Relaxed structures: TaV2C2

In TaV2C2, every Ta atom was replaced by Zr or W. Each began in the structure of TaV2C2, and the atoms and the lattice relaxed within its symmetry.

TaV2C2 (R-3m), relaxed in vdW-DF3-opt1 (Quantum ESPRESSO):
{"group": "R-3m", "cell": {"a": 3.012, "c": 20.911}, "sites": [["C", "6c", 0, 0, 0.3988], ["Ta", "3a", 0, 0, 0], ["V", "6c", 0, 0, 0.219]]}

TaV2C2 (R-3m), relaxed in LDA (VASP):
{"group": "R-3m", "cell": {"a": 2.992, "c": 20.743}, "sites": [["C", "6c", 0, 0, 0.3989], ["Ta", "3a", 0, 0, 0], ["V", "6c", 0, 0, 0.2189]]}

ZrV2C2 (R-3m), relaxed in vdW-DF3-opt1 (Quantum ESPRESSO):
{"group": "R-3m", "cell": {"a": 3.052, "c": 21.657}, "sites": [["C", "6c", 0, 0, 0.4029], ["V", "6c", 0, 0, 0.2179], ["Zr", "3a", 0, 0, 0]]}

ZrV2C2 (R-3m), relaxed in LDA (VASP):
{"group": "R-3m", "cell": {"a": 3.027, "c": 21.487}, "sites": [["C", "6c", 0, 0, 0.4029], ["V", "6c", 0, 0, 0.2178], ["Zr", "3a", 0, 0, 0]]}

WV2C2 (R-3m), relaxed in vdW-DF3-opt1 (Quantum ESPRESSO):
{"group": "R-3m", "cell": {"a": 2.983, "c": 20.698}, "sites": [["C", "6c", 0, 0, 0.3977], ["V", "6c", 0, 0, 0.2195], ["W", "3a", 0, 0, 0]]}

WV2C2 (R-3m), relaxed in LDA (VASP):
{"group": "R-3m", "cell": {"a": 2.962, "c": 20.535}, "sites": [["C", "6c", 0, 0, 0.3979], ["V", "6c", 0, 0, 0.2194], ["W", "3a", 0, 0, 0]]}

WV2C2 (R-3m), relaxed in r2SCAN+SOC (our DFT code):
{"group": "R-3m", "cell": {"a": 2.988, "c": 20.8}, "sites": [["C", "6c", 0, 0, 0.3973], ["V", "6c", 0, 0, 0.22], ["W", "3a", 0, 0, 0]]}

ZrV2C2 (R-3m), held on the lattice of TaV2C2, relaxed in r2SCAN (our DFT code):
{"group": "R-3m", "cell": {"a": 3.02, "c": 21.025}, "sites": [["C", "6c", 0, 0, 0.4032], ["V", "6c", 0, 0, 0.2168], ["Zr", "3a", 0, 0, 0]]}

ZrV2C2 (R-3m), held on the lattice of TaV2C2, relaxed in PBEsol (our DFT code):
{"group": "R-3m", "cell": {"a": 3.004, "c": 20.882}, "sites": [["C", "6c", 0, 0, 0.4033], ["V", "6c", 0, 0, 0.2167], ["Zr", "3a", 0, 0, 0]]}

ZrV2C2 (R-3m), held on the lattice of TaV2C2, relaxed in vdW-DF3-opt1 (Quantum ESPRESSO):
{"group": "R-3m", "cell": {"a": 3.012, "c": 20.912}, "sites": [["C", "6c", 0, 0, 0.4034], ["V", "6c", 0, 0, 0.2164], ["Zr", "3a", 0, 0, 0]]}

ZrV2C2 (R-3m), held on the lattice of TaV2C2, relaxed in LDA (VASP):
{"group": "R-3m", "cell": {"a": 2.992, "c": 20.743}, "sites": [["C", "6c", 0, 0, 0.4036], ["V", "6c", 0, 0, 0.2163], ["Zr", "3a", 0, 0, 0]]}

ZrV2C2 (R-3m), held on the lattice of TaV2C2, relaxed in r2SCAN+SOC (our DFT code):
{"group": "R-3m", "cell": {"a": 3.019, "c": 21.019}, "sites": [["C", "6c", 0, 0, 0.4032], ["V", "6c", 0, 0, 0.2168], ["Zr", "3a", 0, 0, 0]]}

ZrV2C2 (R-3m), held on the lattice of TaV2C2, relaxed in HSE06 (our DFT code):
{"group": "R-3m", "cell": {"a": 3.002, "c": 20.891}, "sites": [["C", "6c", 0, 0, 0.4034], ["V", "6c", 0, 0, 0.2165], ["Zr", "3a", 0, 0, 0]]}
